Computed properties of Rb2TlInO4 (P2/m)

The starting structure is a calculated one from the Alexandria database (agm004785740).

Our DFT code relaxed the cell in r2SCAN, with our DFT code's soft PAW datasets, plane waves to 500 eV, Gaussian smearing of 0.02 eV. That geometry also served for the hybrid HSE06 (VASP). A copy was also relaxed with PBEsol (our DFT code).

Computing times, on virtual CPUs of a shared AMD EPYC server
Method | k-points | One run
r2SCAN (our DFT code) | 4×7×4 | 30 s on 1 CPU
PBEsol (our DFT code) | 4×7×4 | 23 s on 1 CPU
r2SCAN+D3(BJ)-ATM (our DFT code) | 4×7×4 | 18 s on 1 CPU
TM (VASP) | 4×7×4 | not given
HSE06 (VASP) | 3×4×2 | not given
r2SCAN0 (our DFT code) | 3×4×2 | 52 s on 1 CPU
One run is the wall time to compute the 8-atom cell from scratch, at fixed geometry with those k-points, plus any analysis of its bands, orbitals and charges, which differs between methods.

Spin-orbit coupling is left out of the properties listed below, though the crystal holds Tl.

{"space_group": "P2/m (No. 10)", "abc_angstrom": [5.921, 3.41, 6.697], "angles": [90, 107.08, 90], "sites": [["O", "2m", 0.2382, 0, 0.6806], ["O", "2n", 0.2844, 0.5, 0.3218], ["Rb", "1a", 0, 0, 0], ["Rb", "1e", 0.5, 0.5, 0], ["In", "1g", 0.5, 0, 0.5], ["Tl", "1f", 0, 0.5, 0.5]]}

Rb has 6 O at 2.81 to 2.89 Å; Tl has 6 O at 2.31 to 2.33 Å; In has 6 O at 2.23 to 2.25 Å.

Property | r2SCAN | HSE06 | PBEsol
Band gap (eV) | 1.67 | 2.48 | 1.24
Formation energy (eV/atom) | −1.425 | n/a | −1.307
Volume per atom (Å³) | 16.16 | n/a | 15.98
Mean static permittivity | 12.0 | n/a | 12.9
Bulk modulus (GPa) | n/a | n/a | 87
Harmonic-mean electron mass (m_e) | 0.305 | n/a | 0.273

In r2SCAN the gap is indirect; the valence edge is mainly O p. r2SCAN0 typically makes a semiconductor's gap 0.7 eV too wide. The hybrid r2SCAN0 in our DFT code disagrees on the band gap, giving 3.46 eV.

At 0 K, r2SCAN finds no imaginary vibration at the zone centre.